Relaxed structures from a DFT study of O on Se's site in As2Se3 (C2/m)

They can include metastable forms and reference structures, such as a clean host or a free molecule. Learned potentials proposed many of the starting structures, and made any amorphous part.

A periodic cell (As20OSe29, charge -2), relaxed in r2SCAN+rVV10:
50
Lattice="-0.8078 0 9.4708 6.8407 -9.333 0.0162 6.8407 9.333 0.0162" pbc="T T T"
Se 4.96 -5.634 0.309
Se 5.063 -1.923 0.304
Se 11.822 -0.034 0.344
Se 5.055 1.823 0.335
Se 4.971 5.559 0.323
As 9.493 -3.856 1.28
As 2.66 -1.934 1.253
As 2.662 1.853 1.263
As 9.486 3.796 1.284
As 9.54 -0.042 1.381
Se 6.995 -7.434 2.65
Se 7.01 -3.762 2.716
Se 7.019 7.375 2.667
Se 7.07 -0.037 2.774
Se 7.028 3.686 2.755
O 2.785 -0.006 3.067
Se 3.399 -3.755 3.2
Se 10.246 -1.929 3.181
Se 10.256 1.837 3.173
Se 3.374 3.675 3.199
As 1.319 -0.023 3.928
As 7.942 -5.655 4.017
As 7.976 5.591 4.035
As 8.045 -1.927 4.095
As 8.072 1.852 4.125
As 4.765 -1.275 5.119
As 4.774 1.223 5.124
As 11.673 -0.043 5.425
As 4.958 -5.653 5.491
As 4.991 5.558 5.506
Se 2.704 -1.822 6.222
Se 2.711 1.759 6.234
Se 9.537 -3.813 6.287
Se 9.402 -0.05 6.271
Se 9.51 3.719 6.265
Se 5.812 -7.591 6.793
Se 5.962 -0.035 6.818
Se 5.822 7.512 6.795
Se 5.858 -3.955 6.924
Se 5.886 3.873 6.936
As 3.591 -3.724 8.063
As 3.373 -0.031 8.137
As 3.585 3.654 8.072
As 10.131 -1.94 8.189
As 10.123 1.853 8.192
Se 1.06 -0.046 9.062
Se 7.843 -5.735 9.203
Se 7.826 -1.934 9.164
Se 7.823 1.85 9.177
Se 7.822 5.664 9.215

A periodic cell (As20OSe29, charge -2), relaxed in r2SCAN+rVV10:
50
Lattice="-0.8078 0 9.4708 6.8407 -9.333 0.0162 6.8407 9.333 0.0162" pbc="T T T"
Se 4.973 -1.867 0.212
Se 4.965 1.798 0.217
Se 11.859 -0.035 0.305
Se 4.994 -5.541 0.371
Se 4.997 5.476 0.387
As 2.645 -1.91 1.186
As 2.626 1.851 1.198
As 9.525 -3.788 1.295
As 9.569 -0.033 1.35
As 9.524 3.728 1.3
Se 7.098 -0.038 2.631
Se 7.006 -3.732 2.741
Se 7.011 3.659 2.751
Se 6.965 -7.497 2.852
Se 6.983 7.425 2.874
Se 3.382 -3.727 3.187
Se 10.255 -1.911 3.174
Se 10.258 1.833 3.169
Se 3.362 3.642 3.192
As 8.01 -1.902 4.042
O 4.163 -0.011 4.042
As 8.012 1.829 4.044
As 7.969 -5.65 4.092
As 8.006 5.573 4.111
As 1.179 -0.045 4.289
As 4.622 -1.517 5.002
As 4.625 1.485 5.019
As 12.534 -0.038 5.273
As 4.955 -5.653 5.498
As 4.959 5.576 5.506
Se 2.471 -1.872 6.116
Se 2.484 1.823 6.149
Se 9.505 -3.709 6.237
Se 9.502 3.633 6.231
Se 9.424 -0.042 6.404
Se 5.696 -0.032 6.67
Se 5.936 -7.508 6.83
Se 5.936 7.432 6.83
Se 5.764 -3.885 6.948
Se 5.773 3.818 6.965
As 10.089 -1.758 8.042
As 3.201 -0.016 7.952
As 10.089 1.677 8.04
As 3.541 -3.845 8.181
As 3.542 3.783 8.184
Se 0.915 -0.036 9.017
Se 7.838 -1.937 9.168
Se 7.839 1.857 9.17
Se 7.757 -5.737 9.29
Se 7.756 5.674 9.297

A periodic cell (As20OSe29), relaxed in r2SCAN+rVV10:
50
Lattice="-0.8078 0 9.4708 6.8407 -9.333 0.0162 6.8407 9.333 0.0162" pbc="T T T"
Se 5.119 -1.82 0.158
Se 5.137 1.839 0.166
Se 5.047 -5.553 0.33
Se 11.779 -0.01 0.428
Se 4.956 5.571 0.402
As 2.684 -1.86 1.16
As 9.486 0.025 1.344
As 2.664 1.777 1.332
As 9.487 3.797 1.255
As 9.47 -3.714 1.434
Se 7.025 3.744 2.621
Se 6.894 -0.004 2.708
Se 6.992 -3.749 2.77
Se 7.303 -7.596 2.859
Se 7.181 7.52 2.898
Se 10.14 -1.836 3.192
Se 10.142 1.829 3.229
Se 3.46 3.827 3.238
Se 3.428 -3.787 3.303
O 3.089 -0.258 3.842
As 7.89 1.876 4.015
As 7.881 -1.86 4.071
As 7.999 5.543 4.102
As 8.107 -5.634 4.175
As 1.352 -0.109 4.485
As 4.135 -1.472 4.732
As 4.928 -5.624 5.435
As 4.771 2.026 5.383
As 11.639 -0.008 5.469
As 4.767 5.67 5.453
Se 2.513 1.944 6.221
Se 9.379 -3.674 6.331
Se 2.387 -1.941 6.28
Se 9.517 3.661 6.305
Se 9.387 0.01 6.389
Se 5.574 0.055 6.568
Se 5.84 -7.554 6.782
Se 5.783 -3.804 6.79
Se 5.756 3.822 6.819
Se 5.76 7.494 6.82
As 3.461 0.034 8.05
As 3.646 -3.779 8.082
As 10.072 -1.829 8.2
As 10.189 1.9 8.177
As 3.38 3.752 8.307
Se 7.868 1.97 9.133
Se 7.787 -1.87 9.165
Se 0.951 -0.008 9.234
Se 7.796 5.71 9.266
Se 7.828 -5.808 9.361

A periodic cell (As20OSe29, charge +1, atomic moments summing to 0.7 μB), relaxed in r2SCAN+rVV10:
50
Lattice="-0.8078 0 9.4708 6.8407 -9.333 0.0162 6.8407 9.333 0.0162" pbc="T T T"
Se 5.124 1.785 0.15
Se 5.201 -1.869 0.187
Se 5.019 5.577 0.298
Se 4.979 -5.591 0.39
Se 11.781 0.013 0.431
As 2.591 1.874 1.147
As 9.489 -3.564 1.318
As 9.46 0.095 1.291
As 9.416 3.771 1.286
As 2.562 -1.902 1.389
Se 6.971 3.697 2.646
Se 7.051 -3.713 2.688
Se 6.881 -0.028 2.72
Se 7.439 -7.483 2.78
Se 7.233 7.495 2.866
Se 10.121 1.821 3.135
Se 3.372 -3.848 3.243
Se 10.143 -1.814 3.172
Se 3.564 3.873 3.318
O 3.157 -0.291 3.962
As 7.891 1.833 4.029
As 8.132 -5.538 4.098
As 7.884 -1.85 4.062
As 7.961 5.529 4.099
As 1.479 -0.067 4.688
As 4.188 -1.55 4.883
As 4.639 5.547 5.232
As 4.68 1.942 5.298
As 4.989 -5.634 5.503
As 11.786 -0.002 5.536
Se 2.442 1.904 6.203
Se 9.535 3.638 6.25
Se 2.318 -1.943 6.314
Se 9.395 -3.703 6.378
Se 9.468 -0.003 6.352
Se 5.49 -0.008 6.615
Se 5.668 3.73 6.658
Se 5.85 -7.503 6.9
Se 5.763 -3.8 6.874
Se 5.778 7.492 6.856
As 10.127 1.911 8.108
As 3.64 -3.758 8.247
As 10.217 -1.791 8.197
As 3.477 -0.027 8.181
As 3.354 3.835 8.181
Se 7.837 -1.905 9.125
Se 7.819 1.951 9.088
Se 7.798 -5.681 9.216
Se 7.787 5.777 9.328
Se 0.882 0.012 9.353

A periodic cell (As20OSe29, charge +1, atomic moments summing to 0.7 μB), relaxed in r2SCAN+rVV10:
50
Lattice="-0.8078 0 9.4708 6.8407 -9.333 0.0162 6.8407 9.333 0.0162" pbc="T T T"
Se 5.233 -1.789 0.154
Se 5.164 1.81 0.179
Se 5.046 -5.519 0.351
Se 11.809 0.003 0.45
Se 4.965 5.509 0.384
As 9.52 0.04 1.298
As 9.471 3.815 1.255
As 9.446 -3.695 1.36
As 2.464 -1.883 1.369
As 2.512 1.795 1.431
Se 6.902 0.001 2.646
Se 6.991 3.675 2.599
Se 6.965 -3.687 2.665
Se 7.268 -7.497 2.843
Se 7.222 7.473 2.845
Se 10.128 -1.797 3.102
Se 10.143 1.772 3.158
Se 3.364 -3.92 3.288
Se 3.392 3.915 3.265
O 3.169 -0.216 3.927
As 7.871 -1.839 4.008
As 7.901 1.841 3.991
As 7.997 -5.528 4.124
As 7.94 5.488 4.079
As 1.54 -0.043 4.742
As 4.255 -1.459 4.809
As 4.706 2.042 5.298
As 4.949 -5.643 5.443
As 4.834 5.677 5.417
As 11.708 -0.021 5.479
Se 2.393 -1.959 6.241
Se 2.442 1.969 6.178
Se 9.448 -3.587 6.297
Se 9.531 3.6 6.282
Se 9.451 0.004 6.413
Se 5.511 0.043 6.512
Se 5.743 3.767 6.748
Se 5.86 -7.555 6.798
Se 5.788 -3.814 6.796
Se 5.843 7.491 6.815
As 10.138 1.901 8.132
As 3.716 -3.703 8.21
As 10.116 -1.862 8.184
As 3.465 -0.005 8.187
As 3.38 3.675 8.359
Se 7.853 1.967 9.041
Se 7.826 -1.9 9.076
Se 7.815 -5.819 9.348
Se 7.775 5.729 9.31
Se 0.858 -0.029 9.384

A periodic cell (As40OSe59), relaxed in r2SCAN+rVV10:
100
Lattice="-13.6814 0 -0.0324 -6.0329 9.333 -9.487 -6.0329 -9.333 -9.487" pbc="T T T"
Se -13.903 -0.005 -18.665
As -16.234 0.002 -17.69
Se -11.884 -1.948 -16.316
Se -18.712 0.002 -16.252
Se -11.883 1.948 -16.315
O -22.923 -0.004 -15.973
Se -15.454 -1.862 -15.822
Se -15.457 1.866 -15.82
As -10.686 0 -15.021
As -10.889 -3.727 -14.892
As -17.693 -1.861 -14.901
As -17.695 1.865 -14.898
As -10.888 3.73 -14.893
As -14.123 -3.733 -13.601
As -20.941 -1.839 -13.611
As -14.109 0.001 -13.613
As -20.945 1.836 -13.613
As -14.124 3.737 -13.601
Se -9.526 -5.595 -12.674
Se -16.351 -3.732 -12.657
Se -9.504 -1.84 -12.696
Se -16.337 0.001 -12.655
Se -9.507 1.84 -12.698
Se -16.353 3.734 -12.656
Se -9.529 5.598 -12.679
Se -19.961 -3.711 -12.307
Se -13.1 -1.868 -12.256
Se -13.099 1.868 -12.26
Se -19.963 3.709 -12.31
Se -13.119 -5.599 -12.231
Se -19.949 -0.001 -12.194
Se -13.119 5.601 -12.233
As -8.734 -7.464 -10.814
As -15.54 -5.646 -10.791
As -8.752 -3.73 -10.804
As -15.57 -1.887 -10.809
As -8.749 -0.001 -10.807
As -15.57 1.882 -10.81
As -8.751 3.728 -10.808
As -15.539 5.644 -10.791
As -8.736 7.458 -10.821
Se -11.068 -7.465 -9.835
Se -17.902 -5.677 -9.766
Se -11.078 -3.728 -9.828
Se -17.894 -1.903 -9.828
Se -11.086 0.001 -9.814
Se -17.894 1.903 -9.828
Se -11.079 3.731 -9.829
Se -17.901 5.681 -9.772
Se -11.07 7.467 -9.836
Se -14.689 -7.499 -9.201
Se -7.868 -5.578 -9.193
Se -14.682 -3.759 -9.166
Se -7.868 -1.863 -9.176
Se -14.703 0.001 -9.169
Se -7.87 1.87 -9.178
Se -14.683 3.764 -9.166
Se -7.867 5.579 -9.201
Se -14.69 7.502 -9.198
As -17.123 -7.499 -8.201
As -10.204 -5.597 -8.199
As -16.998 -3.744 -8.159
As -10.199 -1.858 -8.191
As -17.03 0.004 -8.225
As -10.203 1.869 -8.193
As -16.998 3.754 -8.16
As -10.203 5.604 -8.203
As -17.122 7.507 -8.2
Se -12.658 -5.601 -6.772
Se -5.812 -3.704 -6.757
Se -12.656 -1.864 -6.756
Se -12.658 1.869 -6.757
Se -5.813 3.709 -6.755
Se -12.657 5.607 -6.776
Se -5.829 0.003 -6.749
Se -16.272 -5.63 -6.309
Se -9.421 -3.739 -6.331
Se -16.26 -1.858 -6.344
Se -9.421 0.003 -6.328
Se -16.26 1.862 -6.345
Se -9.421 3.743 -6.333
Se -16.273 5.633 -6.311
As -11.652 -3.733 -5.394
As -4.826 -1.857 -5.38
As -11.654 0.003 -5.388
As -4.826 1.861 -5.381
As -11.652 3.739 -5.398
As -14.962 -3.739 -4.185
As -14.958 3.739 -4.18
As -8.089 -1.869 -4.129
As -14.906 0 -4.143
As -8.085 1.871 -4.126
Se -10.32 -1.878 -3.212
Se -3.465 0.002 -3.194
Se -10.317 1.88 -3.211
Se -13.923 -1.888 -2.8
Se -7.091 -0.001 -2.754
Se -13.92 1.886 -2.799
As -9.52 0 -1.31
Se -11.915 0.002 -0.363

A periodic cell (As40OSe59, charge +2), relaxed in r2SCAN+rVV10:
100
Lattice="-13.6814 0 -0.0324 -6.0329 9.333 -9.487 -6.0329 -9.333 -9.487" pbc="T T T"
Se -13.864 -0.057 -18.607
As -16.234 -0.032 -17.671
Se -11.113 1.791 -16.35
Se -18.686 0.009 -16.199
Se -11.71 -1.9 -16.038
Se -15.464 -1.885 -15.766
Se -15.387 1.845 -15.728
O -22.404 -0.359 -15.014
As -10.864 -3.83 -14.884
As -17.711 -1.876 -14.881
As -17.625 1.864 -14.816
As -10.617 3.97 -14.578
As -10.411 -0.217 -14.394
As -21.311 -1.583 -13.985
As -14.146 -0.013 -13.673
As -21 1.879 -13.665
As -14.174 3.73 -13.709
As -14.032 -3.735 -13.564
Se -9.594 5.637 -12.818
Se -16.372 3.747 -12.684
Se -9.425 -5.626 -12.602
Se -16.286 -3.794 -12.557
Se -9.664 -1.957 -12.645
Se -16.36 -0.039 -12.65
Se -9.559 1.88 -12.632
Se -20.071 -0.007 -12.378
Se -20 3.731 -12.417
Se -13.128 1.86 -12.342
Se -13.072 -5.579 -12.21
Se -20.002 -3.698 -12.244
Se -13.094 -1.843 -12.21
Se -13.13 5.582 -12.229
As -15.543 1.877 -10.904
As -8.732 -7.439 -10.845
As -15.535 -5.51 -10.846
As -15.486 -1.807 -10.765
As -8.704 0.019 -10.762
As -15.441 5.572 -10.798
As -8.479 -3.783 -10.731
As -8.715 3.739 -10.719
As -8.552 7.54 -10.742
Se -17.965 -5.494 -10.023
Se -17.896 1.914 -9.916
Se -11.051 -7.441 -9.803
Se -17.864 -1.877 -9.81
Se -11.055 3.731 -9.768
Se -11.056 -3.74 -9.719
Se -11.068 0.001 -9.736
Se -17.865 5.722 -9.736
Se -11.064 7.487 -9.749
Se -7.79 -1.84 -9.161
Se -14.68 0.057 -9.18
Se -7.832 1.882 -9.215
Se -14.657 3.712 -9.215
Se -7.813 5.59 -9.154
Se -14.623 7.407 -9.211
Se -7.785 -5.566 -9.126
Se -14.657 -3.676 -9.121
Se -15.079 -7.576 -8.772
As -17.418 -7.496 -8.815
As -17.036 0.09 -8.251
As -10.178 -5.553 -8.186
As -10.193 -1.889 -8.204
As -17.012 3.674 -8.238
As -10.205 5.641 -8.188
As -16.941 -3.545 -8.117
As -10.196 1.868 -8.105
As -16.947 7.342 -8.144
Se -12.601 -1.84 -6.754
Se -5.833 0.052 -6.804
Se -12.589 1.871 -6.768
Se -5.816 3.703 -6.841
Se -12.632 5.584 -6.78
Se -12.602 -5.617 -6.746
Se -5.752 -3.647 -6.571
Se -16.231 -1.769 -6.407
Se -16.268 1.883 -6.387
Se -16.232 5.583 -6.405
Se -9.403 -3.715 -6.252
Se -9.362 0.031 -6.251
Se -9.388 3.748 -6.265
Se -16.086 -5.477 -6.137
As -11.651 -3.729 -5.378
As -4.81 -1.738 -5.368
As -11.604 0.007 -5.351
As -4.841 1.885 -5.439
As -11.631 3.736 -5.375
As -15.048 -3.871 -4.414
As -8.063 1.885 -4.167
As -8.041 -1.847 -4.123
As -14.764 0.016 -4.009
As -14.803 3.754 -4.046
Se -10.254 1.892 -3.176
Se -10.278 -1.819 -3.147
Se -3.382 0.046 -3.138
Se -7.071 0.011 -2.74
Se -13.844 1.906 -2.674
Se -13.916 -1.81 -2.647
As -9.514 -0.071 -1.379
Se -11.991 -0.08 -0.607

A periodic cell (As40OSe59, charge -2), relaxed in r2SCAN+rVV10:
100
Lattice="-13.6814 0 -0.0324 -6.0329 9.333 -9.487 -6.0329 -9.333 -9.487" pbc="T T T"
Se -13.846 0.003 -18.625
As -16.123 0.006 -17.645
Se -11.836 1.992 -16.352
Se -11.828 -1.971 -16.348
Se -18.645 0.001 -16.199
O -22.937 0.017 -15.941
Se -15.396 -1.854 -15.806
Se -15.4 1.864 -15.81
As -10.717 0.012 -15.026
As -10.823 -3.733 -14.903
As -17.621 -1.887 -14.863
As -17.624 1.898 -14.865
As -10.826 3.75 -14.907
As -20.962 -1.258 -13.919
As -20.965 1.239 -13.934
As -14.053 0.002 -13.656
As -14.037 -3.737 -13.594
As -14.048 3.745 -13.599
Se -9.365 -5.606 -12.693
Se -9.36 -1.77 -12.744
Se -9.351 1.774 -12.744
Se -9.363 5.61 -12.694
Se -16.269 -3.745 -12.632
Se -16.256 0.002 -12.64
Se -16.278 3.749 -12.639
Se -13.009 -1.856 -12.291
Se -13.015 1.87 -12.293
Se -13.029 -5.587 -12.238
Se -19.752 0.003 -12.223
Se -13.044 5.594 -12.236
Se -19.82 -3.929 -12.11
Se -19.82 3.926 -12.121
As -8.389 -3.723 -10.918
As -8.643 0.005 -10.904
As -8.383 3.724 -10.923
As -8.683 -7.451 -10.824
As -15.434 -5.662 -10.776
As -15.484 -1.888 -10.807
As -15.486 1.888 -10.81
As -15.434 5.664 -10.78
As -8.677 7.447 -10.823
Se -10.997 -7.445 -9.87
Se -10.933 0.011 -9.903
Se -10.993 7.445 -9.869
Se -17.81 -5.705 -9.757
Se -10.997 -3.683 -9.812
Se -17.795 -1.901 -9.845
Se -17.799 1.907 -9.848
Se -10.996 3.693 -9.808
Se -17.814 5.716 -9.755
Se -14.597 -7.505 -9.167
Se -7.804 -5.579 -9.197
Se -7.708 -1.897 -9.219
Se -14.619 0.009 -9.167
Se -7.706 1.899 -9.221
Se -7.798 5.586 -9.199
Se -14.592 7.506 -9.176
Se -14.599 -3.746 -9.13
Se -14.598 3.764 -9.138
As -10.156 -5.528 -8.283
As -10.063 -1.916 -8.297
As -10.058 1.928 -8.289
As -10.154 5.539 -8.286
As -17.05 -7.472 -8.174
As -16.941 0.011 -8.223
As -16.897 3.771 -8.15
As -17.049 7.485 -8.182
As -16.898 -3.756 -8.146
Se -12.616 -5.594 -6.757
Se -12.549 -1.823 -6.775
Se -12.545 1.843 -6.783
Se -12.61 5.605 -6.76
Se -5.746 -3.693 -6.747
Se -5.746 0.009 -6.736
Se -5.742 3.709 -6.744
Se -9.35 -3.746 -6.355
Se -16.183 -1.86 -6.369
Se -16.178 1.872 -6.372
Se -9.344 3.754 -6.351
Se -16.209 -5.62 -6.306
Se -16.209 5.624 -6.312
Se -9.257 0.004 -6.218
As -11.589 -3.712 -5.433
As -4.726 -1.85 -5.373
As -11.514 0.009 -5.384
As -4.718 1.867 -5.369
As -11.587 3.725 -5.437
As -8.055 -1.842 -4.179
As -8.046 1.849 -4.18
As -14.71 -3.718 -4.068
As -14.794 0.004 -4.119
As -14.71 3.726 -4.063
Se -10.25 -1.883 -3.179
Se -3.393 0.003 -3.198
Se -10.238 1.894 -3.171
Se -7.014 -0.001 -2.812
Se -13.812 -1.787 -2.745
Se -13.813 1.793 -2.744
As -9.435 0.003 -1.278
Se -11.821 0.005 -0.346

A periodic cell (As40OSe59, charge -1, atomic moments summing to 0.6 μB), relaxed in r2SCAN+rVV10:
100
Lattice="-13.6814 0 -0.0324 -6.0329 9.333 -9.487 -6.0329 -9.333 -9.487" pbc="T T T"
Se -13.863 0.005 -18.696
As -16.171 -0.002 -17.678
Se -11.929 -1.853 -16.27
Se -18.641 0.001 -16.251
Se -11.936 1.855 -16.277
Se -15.424 -1.854 -15.755
Se -15.425 1.85 -15.748
As -10.837 -3.684 -14.854
As -17.674 -1.872 -14.868
O -21.743 0.012 -14.852
As -17.675 1.873 -14.865
As -10.849 3.683 -14.86
As -11.515 0.003 -14.756
As -21.127 -1.484 -13.97
As -21.13 1.508 -13.966
As -14.049 -0.003 -13.673
As -14.16 -3.718 -13.638
As -14.177 3.718 -13.639
Se -9.459 -5.583 -12.716
Se -9.504 -1.829 -12.654
Se -16.394 3.746 -12.652
Se -9.458 5.587 -12.708
Se -16.379 -3.743 -12.649
Se -16.436 0 -12.562
Se -9.506 1.839 -12.642
Se -13.139 -1.869 -12.259
Se -19.96 0.009 -12.319
Se -13.149 1.866 -12.263
Se -13.144 -5.581 -12.248
Se -19.922 -3.856 -12.17
Se -19.92 3.86 -12.168
Se -13.155 5.581 -12.242
As -8.512 -3.692 -10.925
As -15.609 -1.821 -10.855
As -8.674 0.004 -10.9
As -15.613 1.829 -10.859
As -8.512 3.698 -10.922
As -8.697 -7.448 -10.831
As -15.448 -5.585 -10.824
As -15.447 5.586 -10.824
As -8.697 7.45 -10.83
Se -11.03 -7.467 -9.833
Se -11.04 -3.713 -9.796
Se -17.914 -1.927 -9.806
Se -11.013 0.001 -9.84
Se -17.917 1.926 -9.804
Se -11.039 3.716 -9.796
Se -11.03 7.469 -9.834
Se -17.871 -5.759 -9.738
Se -17.878 5.758 -9.731
Se -14.642 -7.486 -9.235
Se -7.831 -5.615 -9.208
Se -14.679 -3.757 -9.172
Se -7.777 -1.896 -9.229
Se -14.716 0.01 -9.196
Se -7.778 1.896 -9.227
Se -14.674 3.763 -9.176
Se -7.831 5.619 -9.205
Se -14.645 7.481 -9.243
As -16.969 -7.506 -8.29
As -10.163 -5.552 -8.264
As -10.128 -1.901 -8.282
As -10.129 1.906 -8.278
As -10.161 5.553 -8.26
As -16.975 7.512 -8.298
As -16.992 -3.745 -8.187
As -17.034 0.008 -8.183
As -16.991 3.758 -8.185
Se -12.646 -5.611 -6.757
Se -12.589 -1.836 -6.784
Se -12.588 1.842 -6.781
Se -12.641 5.61 -6.759
Se -5.798 -3.763 -6.697
Se -5.788 0.005 -6.686
Se -5.79 3.767 -6.694
Se -16.236 -1.873 -6.392
Se -16.23 1.875 -6.393
Se -16.269 -5.687 -6.319
Se -9.398 -3.756 -6.316
Se -9.308 0.001 -6.253
Se -9.395 3.76 -6.322
Se -16.261 5.687 -6.326
As -11.652 -3.726 -5.428
As -11.567 0.001 -5.38
As -11.646 3.728 -5.427
As -4.755 -1.879 -5.344
As -4.746 1.887 -5.339
As -8.113 -1.854 -4.247
As -14.877 0 -4.166
As -8.107 1.852 -4.249
As -14.811 -3.76 -4.105
As -14.812 3.764 -4.107
Se -10.3 -1.87 -3.229
Se -3.46 -0.001 -3.239
Se -10.296 1.872 -3.229
Se -7.068 0.001 -2.888
Se -13.892 -1.817 -2.792
Se -13.893 1.817 -2.795
As -9.504 0 -1.461
Se -11.83 -0.001 -0.497

A periodic cell (As20OSe29), relaxed in r2SCAN+rVV10:
50
Lattice="-0.8078 0 9.4708 6.8407 -9.333 0.0162 6.8407 9.333 0.0162" pbc="T T T"
Se 5.161 -1.851 0.165
Se 5.185 1.815 0.167
Se 5.079 -5.595 0.318
Se 11.845 -0.024 0.41
Se 5.019 5.564 0.376
As 2.744 -1.895 1.191
As 9.536 0.003 1.33
As 2.735 1.764 1.314
As 9.537 3.757 1.259
As 9.532 -3.73 1.423
Se 7.07 3.72 2.628
Se 7.061 -3.769 2.745
Se 6.977 -0.032 2.689
Se 7.363 -7.612 2.838
Se 7.22 7.508 2.879
Se 10.193 -1.853 3.198
Se 10.201 1.811 3.219
Se 3.516 3.794 3.235
Se 3.458 -3.809 3.293
O 3.14 -0.294 3.872
As 7.954 1.847 4.012
As 7.934 -1.886 4.072
As 8.029 5.53 4.092
As 8.151 -5.65 4.153
As 1.42 -0.124 4.476
As 4.215 -1.517 4.806
As 4.931 -5.629 5.41
As 4.814 1.989 5.371
As 4.804 5.657 5.429
As 11.678 -0.012 5.465
Se 2.558 1.922 6.231
Se 9.431 -3.699 6.332
Se 2.42 -1.963 6.317
Se 9.534 3.653 6.308
Se 9.427 -0.009 6.377
Se 5.639 0.018 6.552
Se 5.788 -3.782 6.738
Se 5.863 -7.539 6.782
Se 5.8 3.793 6.797
Se 5.797 7.483 6.814
As 3.666 -3.779 8.075
As 3.484 0.011 8.061
As 10.137 -1.846 8.199
As 10.237 1.872 8.173
As 3.437 3.731 8.278
Se 7.907 1.938 9.138
Se 7.838 -1.9 9.175
Se 1.029 -0.028 9.218
Se 7.859 5.694 9.272
Se 7.889 -5.812 9.358

A periodic cell (As20OSe29, charge -2), relaxed in r2SCAN+rVV10:
50
Lattice="-0.8078 0 9.4708 6.8407 -9.333 0.0162 6.8407 9.333 0.0162" pbc="T T T"
Se 11.933 -0.001 0.239
Se 5.013 -1.798 0.334
Se 5.01 1.799 0.334
Se 5.047 -5.476 0.358
Se 5.046 5.477 0.358
As 9.587 -3.82 1.279
As 9.587 3.817 1.282
As 9.623 0 1.379
As 2.711 -1.529 1.463
As 2.708 1.531 1.461
O 3.131 0.003 2.42
Se 6.951 -7.468 2.705
Se 6.962 7.467 2.707
Se 7.126 -3.739 2.842
Se 7.23 -0.004 2.804
Se 7.127 3.736 2.844
Se 3.478 -3.592 3.283
Se 10.434 -1.894 3.273
Se 10.433 1.887 3.278
Se 3.472 3.582 3.281
As 8.076 -5.663 4.123
As 8.084 5.659 4.128
As 8.215 -1.901 4.165
As 0.51 0.001 4.222
As 8.21 1.893 4.163
As 11.844 -0.003 5.183
As 4.771 -5.554 5.337
As 4.778 5.551 5.338
As 4.776 -1.835 5.442
As 4.775 1.833 5.443
Se 9.408 -3.763 6.265
Se 2.543 -1.831 6.313
Se 2.543 1.83 6.317
Se 9.401 3.76 6.269
Se 9.192 -0.001 6.573
Se 5.767 -7.451 6.659
Se 5.817 -3.677 6.714
Se 5.817 3.674 6.716
Se 5.772 7.446 6.66
Se 5.726 -0.001 6.88
As 10.15 -1.766 8.07
As 3.319 -0.003 8.119
As 10.149 1.762 8.067
As 3.337 -3.665 8.29
As 3.335 3.661 8.286
Se 0.929 -0.006 9.09
Se 7.852 -5.541 9.186
Se 7.852 5.538 9.192
Se 7.907 -1.881 9.315
Se 7.906 1.878 9.316

A periodic cell (As40OSe59, charge -2), relaxed in r2SCAN+rVV10:
100
Lattice="-13.6814 0 -0.0324 -6.0329 9.333 -9.487 -6.0329 -9.333 -9.487" pbc="T T T"
Se -13.876 0.006 -18.656
As -16.198 -0.003 -17.672
Se -18.696 -0.002 -16.364
Se -11.927 1.891 -16.261
Se -11.887 -1.873 -16.244
Se -15.49 -1.84 -15.865
Se -15.488 1.833 -15.861
As -17.727 -1.864 -14.965
As -17.724 1.87 -14.965
As -10.8 -3.69 -14.85
As -10.843 3.708 -14.88
O -21.647 0.022 -14.839
As -11.138 0.02 -14.798
As -21.078 -1.485 -13.953
As -21.09 1.527 -13.931
As -13.449 0.001 -13.784
As -14.107 -3.684 -13.614
As -14.135 3.67 -13.624
Se -9.42 -5.613 -12.72
Se -16.345 -3.68 -12.681
Se -9.477 -1.837 -12.684
Se -9.491 1.848 -12.651
Se -16.368 3.683 -12.683
Se -9.426 5.601 -12.693
Se -16.383 -0.001 -12.542
Se -19.958 0.005 -12.264
Se -13.155 -5.54 -12.235
Se -19.905 -3.863 -12.152
Se -13.004 -1.871 -12.24
Se -13.03 1.872 -12.236
Se -13.169 5.531 -12.246
Se -19.906 3.857 -12.143
As -15.624 -1.74 -10.966
As -15.634 1.745 -10.955
As -8.49 -3.717 -10.909
As -8.643 0.009 -10.917
As -8.501 3.716 -10.897
As -8.703 -7.467 -10.817
As -15.409 -5.555 -10.796
As -15.413 5.545 -10.805
As -8.704 7.451 -10.815
Se -11.039 -7.435 -9.895
Se -11.039 7.425 -9.891
Se -11.055 -3.681 -9.81
Se -17.877 -1.951 -9.825
Se -11.033 -0.001 -9.838
Se -17.889 1.937 -9.806
Se -11.044 3.682 -9.806
Se -17.871 -5.741 -9.729
Se -17.874 5.743 -9.7
Se -14.658 -7.5 -9.271
Se -14.642 7.492 -9.291
Se -7.837 -5.596 -9.177
Se -14.636 -3.798 -9.154
Se -7.77 -1.899 -9.24
Se -14.702 0.009 -9.199
Se -7.768 1.885 -9.235
Se -14.633 3.801 -9.169
Se -7.832 5.602 -9.167
As -17.003 -7.49 -8.281
As -10.178 -5.572 -8.269
As -10.152 -1.908 -8.324
As -10.149 1.911 -8.312
As -10.169 5.581 -8.26
As -16.984 7.502 -8.286
As -16.937 -3.728 -8.217
As -16.984 0.01 -8.211
As -16.937 3.752 -8.2
Se -12.682 -5.611 -6.826
Se -12.596 -1.828 -6.761
Se -12.588 1.832 -6.77
Se -12.676 5.605 -6.829
Se -5.796 -3.741 -6.738
Se -5.803 0.003 -6.729
Se -5.77 3.748 -6.719
Se -16.228 -1.87 -6.391
Se -16.221 1.852 -6.391
Se -16.256 -5.698 -6.306
Se -9.417 -3.785 -6.325
Se -9.411 3.78 -6.329
Se -16.228 5.68 -6.31
Se -9.285 0.003 -6.193
As -11.665 -3.743 -5.454
As -11.661 3.745 -5.455
As -4.773 -1.876 -5.395
As -4.761 1.884 -5.379
As -11.554 0.002 -5.332
As -8.174 -1.851 -4.29
As -8.168 1.843 -4.287
As -14.794 -3.764 -4.087
As -14.833 -0.01 -4.12
As -14.779 3.742 -4.093
Se -10.337 -1.897 -3.253
Se -3.419 -0.007 -3.182
Se -10.329 1.898 -3.244
Se -7.12 -0.007 -2.911
Se -13.86 -1.833 -2.765
Se -13.856 1.814 -2.764
As -9.534 -0.006 -1.48
Se -11.857 -0.012 -0.464
